Relaxed structures: BaRhAg2In4

Films of BaRhAg2In4 with (11-20) faces were cut to different thicknesses. Each has the bulk's composition, and bare surfaces. Indices refer to the conventional cell of the ordered crystal (R-3m). The in-plane lattice was held at the bulk's, and all atoms relaxed.

BaRhAg2In4 (R-3m), relaxed in PBEsol:
{"group": "R-3m", "cell": {"a": 4.608, "c": 30.739}, "sites": [["Ag", "6c", 0, 0, 0.2324], ["Ba", "3a", 0, 0, 0], ["In", "6c", 0, 0, 0.1368], ["In", "6c", 0, 0, 0.4073], ["Rh", "3b", 0, 0, 0.5]]}

The (11-20) surface of BaRhAg2In4 (R-3m), 4.6 Å film, relaxed in r2SCAN:
16
Lattice="10.7943 0.0351 0 -2.0197 7.7786 0 0 0 15.304" pbc="T T F"
In 7.992 0.49 6.299
In 0.782 7.324 6.299
In 5.859 2.551 6.36
In 2.916 5.262 6.36
Ag 2.641 2.319 6.461
Ag 6.133 5.495 6.461
Ba -1.01 3.889 6.69
Rh 5.397 0.018 7.196
Rh 4.387 3.907 8.108
Ba 0 0 8.614
Ag 7.143 1.605 8.843
Ag 1.631 6.208 8.843
In 3.926 1.373 8.944
In 4.849 6.441 8.944
In 1.792 3.434 9.005
In 6.982 4.379 9.005

The (11-20) surface of BaRhAg2In4 (R-3m), 4.6 Å film, relaxed in PBEsol:
16
Lattice="10.5861 0 0 -2.0058 7.7252 0 0 0 15.304" pbc="T T F"
In 7.872 0.523 6.312
In 5.71 2.576 6.334
In 2.87 5.15 6.334
In 0.708 7.202 6.312
Ag 2.691 2.23 6.491
Ag 5.89 5.495 6.491
Ba -1.003 3.863 6.716
Rh 5.293 0 7.101
Rh 4.29 3.863 8.203
Ba 0 0 8.588
Ag 6.892 1.632 8.813
Ag 1.688 6.093 8.813
In 3.873 1.287 8.97
In 1.711 3.34 8.992
In 6.869 4.386 8.992
In 4.707 6.438 8.97

The (11-20) surface of BaRhAg2In4 (R-3m), 6.9 Å film, relaxed in r2SCAN:
24
Lattice="10.7943 0.0351 0 -2.0197 7.7786 0 0 0 17.608" pbc="T T F"
In 8.036 0.596 6.224
In 0.738 7.218 6.224
Ba -1.01 3.889 6.422
Ag 2.93 2.213 6.5
In 5.747 2.77 6.487
In 3.027 5.043 6.487
Ag 5.845 5.601 6.5
Rh 5.397 0.018 6.673
Ba 0 0 8.804
In 4.211 1.122 8.804
Ag 7.298 1.75 8.804
In 1.647 3.233 8.804
Rh 4.387 3.907 8.804
In 7.127 4.581 8.804
Ag 1.477 6.064 8.804
In 4.564 6.692 8.804
Rh 5.397 0.018 10.935
Ag 2.93 2.213 11.108
In 5.747 2.77 11.121
In 3.027 5.043 11.121
Ag 5.845 5.601 11.108
Ba -1.01 3.889 11.186
In 8.036 0.596 11.384
In 0.738 7.218 11.384

The (11-20) surface of BaRhAg2In4 (R-3m), 6.9 Å film, relaxed in PBEsol:
24
Lattice="10.5861 0 0 -2.0058 7.7252 0 0 0 17.608" pbc="T T F"
In 7.927 0.565 6.248
In 0.653 7.16 6.248
Ag 2.856 2.186 6.523
In 5.641 2.733 6.481
Ba -1.003 3.863 6.465
In 2.939 4.992 6.481
Ag 5.724 5.539 6.523
Rh 5.293 0 6.679
Ba 0 0 8.804
In 4.105 1.095 8.804
Ag 7.139 1.718 8.804
In 1.569 3.197 8.804
Rh 4.29 3.863 8.804
In 7.011 4.528 8.804
Ag 1.441 6.007 8.804
In 4.475 6.63 8.804
Rh 5.293 0 10.929
Ag 2.856 2.186 11.085
In 5.641 2.733 11.127
Ba -1.003 3.863 11.143
In 2.939 4.992 11.127
Ag 5.724 5.539 11.085
In 7.927 0.565 11.36
In 0.653 7.16 11.36

The (11-20) surface of BaRhAg2In4 (R-3m), 9.2 Å film, relaxed in r2SCAN:
32
Lattice="10.7943 0.0351 0 -2.0197 7.7786 0 0 0 19.912" pbc="T T F"
In 7.975 0.667 6.154
Ba -1.01 3.889 6.248
In 0.799 7.147 6.154
Ag 3.054 2.129 6.543
In 5.802 2.734 6.504
In 2.972 5.08 6.504
Ag 5.721 5.685 6.543
Rh 5.397 0.018 6.837
Ba 0 0 8.642
In 1.557 3.252 8.639
In 7.218 4.561 8.639
Rh 4.387 3.907 8.665
Ag 7.337 1.739 8.844
Ag 1.437 6.075 8.844
In 4.183 1.095 8.971
In 4.591 6.719 8.971
In 5.601 2.83 10.941
In 3.173 4.984 10.941
Ag 2.447 2.186 11.068
Ag 6.327 5.628 11.068
Rh 5.397 0.018 11.247
In 8.228 0.672 11.273
Ba -1.01 3.889 11.27
In 0.547 7.141 11.273
Rh 4.387 3.907 13.075
In 3.982 1.191 13.408
Ag 6.731 1.796 13.369
Ag 2.044 6.018 13.369
In 4.792 6.623 13.408
Ba 0 0 13.664
In 1.809 3.257 13.758
In 6.965 4.556 13.758

The (11-20) surface of BaRhAg2In4 (R-3m), 9.2 Å film, relaxed in PBEsol:
32
Lattice="10.5861 0 0 -2.0058 7.7252 0 0 0 19.912" pbc="T T F"
In 7.866 0.616 6.191
In 0.715 7.109 6.191
Ba -1.003 3.863 6.317
In 5.689 2.704 6.495
In 2.891 5.022 6.495
Ag 2.958 2.119 6.574
Ag 5.622 5.606 6.574
Rh 5.293 0 6.845
Ba 0 0 8.66
In 1.486 3.213 8.68
Rh 4.29 3.863 8.679
In 7.095 4.512 8.68
Ag 7.178 1.709 8.827
Ag 1.402 6.016 8.827
In 4.079 1.074 8.972
In 4.502 6.651 8.972
In 5.504 2.789 10.94
In 3.076 4.937 10.94
Ag 2.405 2.154 11.085
Ag 6.175 5.572 11.085
Rh 5.293 0 11.233
In 8.098 0.649 11.232
In 0.483 7.076 11.232
Ba -1.003 3.863 11.252
Rh 4.29 3.863 13.067
Ag 6.625 1.743 13.338
Ag 1.955 5.982 13.338
In 3.894 1.159 13.417
In 4.686 6.566 13.417
Ba 0 0 13.595
In 1.718 3.246 13.721
In 6.863 4.479 13.721

The (11-20) surface of BaRhAg2In4 (R-3m), 11.5 Å film, relaxed in r2SCAN:
40
Lattice="10.7943 0.0351 0 -2.0197 7.7786 0 0 0 22.216" pbc="T T F"
In 7.922 0.714 6.09
In 0.853 7.1 6.09
Ba -1.01 3.889 6.33
Ag 2.953 2.098 6.452
In 5.654 2.814 6.531
In 3.121 4.999 6.531
Ag 5.822 5.715 6.452
Rh 5.397 0.018 6.764
Ba 0 0 8.449
In 1.642 3.23 8.646
In 7.132 4.583 8.646
Ag 7.317 1.752 8.772
Ag 1.457 6.062 8.772
In 4.204 1.136 8.878
In 4.571 6.677 8.878
Rh 4.387 3.907 9.083
Rh 5.397 0.018 11.108
In 8.304 0.58 11.108
Ag 2.764 2.259 11.108
In 5.805 2.726 11.108
Ba -1.01 3.889 11.108
In 2.97 5.088 11.108
Ag 6.011 5.554 11.108
In 0.471 7.234 11.108
Rh 4.387 3.907 13.133
In 4.204 1.136 13.338
In 4.571 6.677 13.338
Ag 7.317 1.752 13.444
Ag 1.457 6.062 13.444
In 1.642 3.23 13.57
In 7.132 4.583 13.57
Ba 0 0 13.767
Rh 5.397 0.018 15.452
In 5.654 2.814 15.685
In 3.121 4.999 15.685
Ag 2.953 2.098 15.764
Ag 5.822 5.715 15.764
Ba -1.01 3.889 15.886
In 7.922 0.714 16.126
In 0.853 7.1 16.126

The (11-20) surface of BaRhAg2In4 (R-3m), 11.5 Å film, relaxed in PBEsol:
40
Lattice="10.5861 0 0 -2.0058 7.7252 0 0 0 22.216" pbc="T T F"
In 7.817 0.671 6.123
In 0.764 7.055 6.123
Ba -1.003 3.863 6.391
Ag 2.867 2.082 6.494
In 5.554 2.778 6.541
In 3.027 4.948 6.541
Ag 5.714 5.643 6.494
Rh 5.293 0 6.774
Ba 0 0 8.461
In 1.566 3.196 8.683
In 7.014 4.53 8.683
Ag 7.169 1.711 8.784
Ag 1.412 6.014 8.784
In 4.106 1.108 8.885
In 4.474 6.617 8.885
Rh 4.29 3.863 9.097
Rh 5.293 0 11.108
In 8.187 0.559 11.108
Ag 2.72 2.223 11.108
In 5.715 2.69 11.108
Ba -1.003 3.863 11.108
In 2.866 5.035 11.108
Ag 5.86 5.502 11.108
In 0.393 7.166 11.108
Rh 4.29 3.863 13.119
In 4.106 1.108 13.331
In 4.474 6.617 13.331
Ag 7.169 1.711 13.432
Ag 1.412 6.014 13.432
In 1.566 3.196 13.533
In 7.014 4.53 13.533
Ba 0 0 13.755
Rh 5.293 0 15.442
Ag 2.867 2.082 15.722
In 5.554 2.778 15.675
In 3.027 4.948 15.675
Ag 5.714 5.643 15.722
Ba -1.003 3.863 15.825
In 7.817 0.671 16.093
In 0.764 7.055 16.093
